Relaxed structures: Ca2MgO3

In Ca2MgO3, one O atom in 12 (next to 3 Ca and 3 Mg) was replaced by P, S or As. All runs used one cell of 24 atoms, in which the atoms and the lattice relaxed.

P substituting for O (next to 3 Ca and 3 Mg) in Ca2MgO3 (P-3m1), 1 in 12, spin-polarized, relaxed in HSE06:
{"group": "P3m1", "cell": {"a": 6.758, "c": 8.058}, "sites": [["Ca", "1a", 0, 0, 0.3106], ["Ca", "1b", "1/3", "2/3", 0.6651], ["Ca", "3d", 0.3466, 0.1733, 0.6677], ["Ca", "3d", 0.5012, 0.0023, 0.325], ["Mg", "1c", "2/3", "1/3", 0.0142], ["Mg", "3d", 0.1908, 0.3817, 0.9931], ["O", "1b", "1/3", "2/3", 0.1437], ["O", "1c", "2/3", "1/3", 0.5021], ["O", "3d", 0.0094, 0.5047, 0.8501], ["O", "3d", 0.1669, 0.3338, 0.4975], ["O", "3d", 0.3515, 0.1758, 0.1605], ["P", "1a", 0, 0, 0.8824]]}

P substituting for O (next to 3 Ca and 3 Mg) in Ca2MgO3 (P-3m1), 1 in 12, spin-polarized, relaxed in PBEsol:
{"group": "P3m1", "cell": {"a": 6.723, "c": 8.017}, "sites": [["Ca", "1a", 0, 0, 0.3118], ["Ca", "1b", "1/3", "2/3", 0.6671], ["Ca", "3d", 0.3462, 0.1731, 0.667], ["Ca", "3d", 0.501, 0.0019, 0.3255], ["Mg", "1c", "2/3", "1/3", 0.0083], ["Mg", "3d", 0.189, 0.378, 0.9961], ["O", "1b", "1/3", "2/3", 0.1466], ["O", "1c", "2/3", "1/3", 0.4997], ["O", "3d", 0.0064, 0.5032, 0.85], ["O", "3d", 0.1672, 0.3344, 0.497], ["O", "3d", 0.349, 0.1745, 0.1601], ["P", "1a", 0, 0, 0.8793]]}

P substituting for O (next to 3 Ca and 3 Mg) in Ca2MgO3 (P-3m1), 1 in 12, spin-polarized, relaxed in r2SCAN:
{"group": "P3m1", "cell": {"a": 6.752, "c": 8.056}, "sites": [["Ca", "1a", 0, 0, 0.3113], ["Ca", "1b", "1/3", "2/3", 0.6664], ["Ca", "3d", 0.3467, 0.1734, 0.6675], ["Ca", "3d", 0.501, 0.002, 0.3251], ["Mg", "1c", "2/3", "1/3", 0.0113], ["Mg", "3d", 0.1899, 0.3798, 0.9944], ["O", "1b", "1/3", "2/3", 0.1444], ["O", "1c", "2/3", "1/3", 0.5005], ["O", "3d", 0.0081, 0.504, 0.8508], ["O", "3d", 0.167, 0.3339, 0.4974], ["O", "3d", 0.3505, 0.1753, 0.1599], ["P", "1a", 0, 0, 0.8807]]}

P substituting for O (next to 3 Ca and 3 Mg) in Ca2MgO3 (P-3m1), 1 in 12, spin-polarized, relaxed in r2SCAN+rVV10:
{"group": "P3m1", "cell": {"a": 6.729, "c": 8.032}, "sites": [["Ca", "1a", 0, 0, 0.3119], ["Ca", "1b", "1/3", "2/3", 0.6673], ["Ca", "3d", 0.3469, 0.1735, 0.6673], ["Ca", "3d", 0.5009, 0.0019, 0.325], ["Mg", "1c", "2/3", "1/3", 0.0096], ["Mg", "3d", 0.1893, 0.3786, 0.9956], ["O", "1b", "1/3", "2/3", 0.1452], ["O", "1c", "2/3", "1/3", 0.4995], ["O", "3d", 0.0071, 0.5035, 0.8512], ["O", "3d", 0.167, 0.334, 0.4973], ["O", "3d", 0.3493, 0.1746, 0.1592], ["P", "1a", 0, 0, 0.8796]]}

S substituting for O (next to 3 Ca and 3 Mg) in Ca2MgO3 (P-3m1), 1 in 12, relaxed in HSE06:
{"group": "P3m1", "cell": {"a": 6.672, "c": 8.122}, "sites": [["Ca", "1a", 0, 0, 0.3134], ["Ca", "1b", "1/3", "2/3", 0.6718], ["Ca", "3d", 0.3456, 0.1728, 0.6645], ["Ca", "3d", 0.5009, 0.0018, 0.3241], ["Mg", "1c", "2/3", "1/3", 0.0089], ["Mg", "3d", 0.1838, 0.3677, 0.0014], ["O", "1b", "1/3", "2/3", 0.1451], ["O", "1c", "2/3", "1/3", 0.4983], ["O", "3d", 0.0055, 0.5027, 0.8528], ["O", "3d", 0.1675, 0.335, 0.4976], ["O", "3d", 0.3468, 0.1734, 0.1581], ["S", "1a", 0, 0, 0.867]]}

S substituting for O (next to 3 Ca and 3 Mg) in Ca2MgO3 (P-3m1), 1 in 12, relaxed in PBEsol:
{"group": "P3m1", "cell": {"a": 6.642, "c": 8.084}, "sites": [["Ca", "1a", 0, 0, 0.3156], ["Ca", "1b", "1/3", "2/3", 0.6729], ["Ca", "3d", 0.3461, 0.1731, 0.6639], ["Ca", "3d", 0.5008, 0.0016, 0.3242], ["Mg", "1c", "2/3", "1/3", 0.0055], ["Mg", "3d", 0.1824, 0.3648, 0.0033], ["O", "1b", "1/3", "2/3", 0.1472], ["O", "1c", "2/3", "1/3", 0.4965], ["O", "3d", 0.0036, 0.5018, 0.8519], ["O", "3d", 0.1676, 0.3351, 0.4978], ["O", "3d", 0.3445, 0.1722, 0.1582], ["S", "1a", 0, 0, 0.8643]]}

S substituting for O (next to 3 Ca and 3 Mg) in Ca2MgO3 (P-3m1), 1 in 12, relaxed in r2SCAN:
{"group": "P3m1", "cell": {"a": 6.667, "c": 8.124}, "sites": [["Ca", "1a", 0, 0, 0.3146], ["Ca", "1b", "1/3", "2/3", 0.6727], ["Ca", "3d", 0.3462, 0.1731, 0.6644], ["Ca", "3d", 0.5008, 0.0016, 0.324], ["Mg", "1c", "2/3", "1/3", 0.0072], ["Mg", "3d", 0.183, 0.366, 0.0024], ["O", "1b", "1/3", "2/3", 0.1454], ["O", "1c", "2/3", "1/3", 0.497], ["O", "3d", 0.0045, 0.5023, 0.8531], ["O", "3d", 0.1675, 0.3351, 0.4977], ["O", "3d", 0.3457, 0.1729, 0.1576], ["S", "1a", 0, 0, 0.8657]]}

S substituting for O (next to 3 Ca and 3 Mg) in Ca2MgO3 (P-3m1), 1 in 12, relaxed in r2SCAN+rVV10:
{"group": "P3m1", "cell": {"a": 6.646, "c": 8.102}, "sites": [["Ca", "1a", 0, 0, 0.3152], ["Ca", "1b", "1/3", "2/3", 0.6733], ["Ca", "3d", 0.3465, 0.1732, 0.6643], ["Ca", "3d", 0.5007, 0.0014, 0.3239], ["Mg", "1c", "2/3", "1/3", 0.0062], ["Mg", "3d", 0.1825, 0.3651, 0.0032], ["O", "1b", "1/3", "2/3", 0.1459], ["O", "1c", "2/3", "1/3", 0.4962], ["O", "3d", 0.0039, 0.5019, 0.8532], ["O", "3d", 0.1676, 0.3351, 0.4977], ["O", "3d", 0.345, 0.1725, 0.1571], ["S", "1a", 0, 0, 0.8651]]}

As substituting for O (next to 3 Ca and 3 Mg) in Ca2MgO3 (P-3m1), 1 in 12, spin-polarized, relaxed in HSE06:
{"group": "P3m1", "cell": {"a": 6.807, "c": 8.074}, "sites": [["As", "1a", 0, 0, 0.8871], ["Ca", "1a", 0, 0, 0.3094], ["Ca", "1b", "1/3", "2/3", 0.6623], ["Ca", "3d", 0.3478, 0.1739, 0.6661], ["Ca", "3d", 0.5013, 0.0026, 0.3254], ["Mg", "1c", "2/3", "1/3", 0.0198], ["Mg", "3d", 0.1945, 0.3889, 0.9904], ["O", "1b", "1/3", "2/3", 0.143], ["O", "1c", "2/3", "1/3", 0.5035], ["O", "3d", 0.0127, 0.5063, 0.8487], ["O", "3d", 0.1667, 0.3334, 0.4974], ["O", "3d", 0.3558, 0.1779, 0.1637]]}

As substituting for O (next to 3 Ca and 3 Mg) in Ca2MgO3 (P-3m1), 1 in 12, spin-polarized, relaxed in PBEsol:
{"group": "P3m1", "cell": {"a": 6.761, "c": 8.043}, "sites": [["As", "1a", 0, 0, 0.8838], ["Ca", "1a", 0, 0, 0.3093], ["Ca", "1b", "1/3", "2/3", 0.6649], ["Ca", "3d", 0.3471, 0.1735, 0.6647], ["Ca", "3d", 0.5011, 0.0022, 0.3258], ["Mg", "1c", "2/3", "1/3", 0.0122], ["Mg", "3d", 0.1923, 0.3846, 0.9949], ["O", "1b", "1/3", "2/3", 0.1466], ["O", "1c", "2/3", "1/3", 0.5008], ["O", "3d", 0.0089, 0.5044, 0.8493], ["O", "3d", 0.1673, 0.3347, 0.4964], ["O", "3d", 0.3531, 0.1766, 0.1631]]}

As substituting for O (next to 3 Ca and 3 Mg) in Ca2MgO3 (P-3m1), 1 in 12, spin-polarized, relaxed in r2SCAN:
{"group": "P3m1", "cell": {"a": 6.796, "c": 8.071}, "sites": [["As", "1a", 0, 0, 0.8852], ["Ca", "1a", 0, 0, 0.3098], ["Ca", "1b", "1/3", "2/3", 0.6638], ["Ca", "3d", 0.3478, 0.1739, 0.666], ["Ca", "3d", 0.5011, 0.0022, 0.3254], ["Mg", "1c", "2/3", "1/3", 0.0158], ["Mg", "3d", 0.1933, 0.3865, 0.9923], ["O", "1b", "1/3", "2/3", 0.144], ["O", "1c", "2/3", "1/3", 0.5016], ["O", "3d", 0.0109, 0.5054, 0.8496], ["O", "3d", 0.1669, 0.3338, 0.497], ["O", "3d", 0.3545, 0.1772, 0.1629]]}

As substituting for O (next to 3 Ca and 3 Mg) in Ca2MgO3 (P-3m1), 1 in 12, spin-polarized, relaxed in r2SCAN+rVV10:
{"group": "P3m1", "cell": {"a": 6.771, "c": 8.048}, "sites": [["As", "1a", 0, 0, 0.8841], ["Ca", "1a", 0, 0, 0.3103], ["Ca", "1b", "1/3", "2/3", 0.6649], ["Ca", "3d", 0.3479, 0.174, 0.6658], ["Ca", "3d", 0.5011, 0.0021, 0.3253], ["Mg", "1c", "2/3", "1/3", 0.0133], ["Mg", "3d", 0.1926, 0.3852, 0.9939], ["O", "1b", "1/3", "2/3", 0.145], ["O", "1c", "2/3", "1/3", 0.5004], ["O", "3d", 0.0095, 0.5048, 0.8502], ["O", "3d", 0.167, 0.334, 0.4968], ["O", "3d", 0.353, 0.1765, 0.162]]}
